Relaxed structures: In3Ga3S3Te2Se

In In3Ga3S3Te2Se, every In atom was replaced by Cu, Ag or Tl. Each began in the structure of In3Ga3S3Te2Se, and the atoms and the lattice relaxed within its symmetry.

Cu3Ga3S3Te2Se (P31m), unstable to distortion according to a learned potential, relaxed in rVV10 (our DFT code):
{"group": "P31m", "cell": {"a": 6.464, "c": 7.697}, "sites": [["Cu", "3c", 0, 0.7649, 0.0205], ["Ga", "3c", 0, 0.6668, 0.7174], ["S", "3c", 0, 0.3395, 0.5774], ["Se", "1a", 0, 0, 0.2529], ["Te", "2b", "1/3", "2/3", 0.0736]]}

Ag3Ga3S3Te2Se (P31m), unstable to distortion according to a learned potential, relaxed in rVV10 (our DFT code):
{"group": "P31m", "cell": {"a": 6.565, "c": 7.955}, "sites": [["Ag", "3c", 0, 0.7495, 0.0042], ["Ga", "3c", 0, 0.6683, 0.6935], ["S", "3c", 0, 0.3405, 0.5604], ["Se", "1a", 0, 0, 0.2597], ["Te", "2b", "1/3", "2/3", 0.1561]]}

Tl3Ga3S3Te2Se (P31m), relaxed in rVV10 (our DFT code):
{"group": "P31m", "cell": {"a": 7.049, "c": 8.088}, "sites": [["Ga", "3c", 0, 0.6668, 0.6736], ["S", "3c", 0, 0.3331, 0.5666], ["Se", "1a", 0, 0, 0.183], ["Te", "2b", "1/3", "2/3", 0.2122], ["Tl", "3c", 0, 0.6706, 0.006]]}

Tl3Ga3S3Te2Se (P31m), relaxed in LDA (CP2K):
{"group": "P31m", "cell": {"a": 6.779, "c": 7.989}, "sites": [["Ga", "3c", 0, 0.666, 0.6785], ["S", "3c", 0, 0.3328, 0.5664], ["Se", "1a", 0, 0, 0.1804], ["Te", "2b", "1/3", "2/3", 0.2115], ["Tl", "3c", 0, 0.6702, 0.0027]]}

Ag3Ga3S3Te2Se (P31m), held on the lattice of In3Ga3S3Te2Se, relaxed in r2SCAN+D3(BJ) (our DFT code):
{"group": "P31m", "cell": {"a": 6.765, "c": 8.308}, "sites": [["Ag", "3c", 0, 0.639, 0.0222], ["Ga", "3c", 0, 0.686, 0.7089], ["S", "3c", 0, 0.3387, 0.5985], ["Se", "1a", 0, 0, 0.9252], ["Te", "2b", "1/3", "2/3", 0.2161]]}

Ag3Ga3S3Te2Se (P31m), held on the lattice of In3Ga3S3Te2Se, relaxed in rVV10 (our DFT code):
{"group": "P31m", "cell": {"a": 6.952, "c": 8.141}, "sites": [["Ag", "3c", 0, 0.6403, 0.0313], ["Ga", "3c", 0, 0.6857, 0.7015], ["S", "3c", 0, 0.3352, 0.5853], ["Se", "1a", 0, 0, 0.9349], ["Te", "2b", "1/3", "2/3", 0.2285]]}
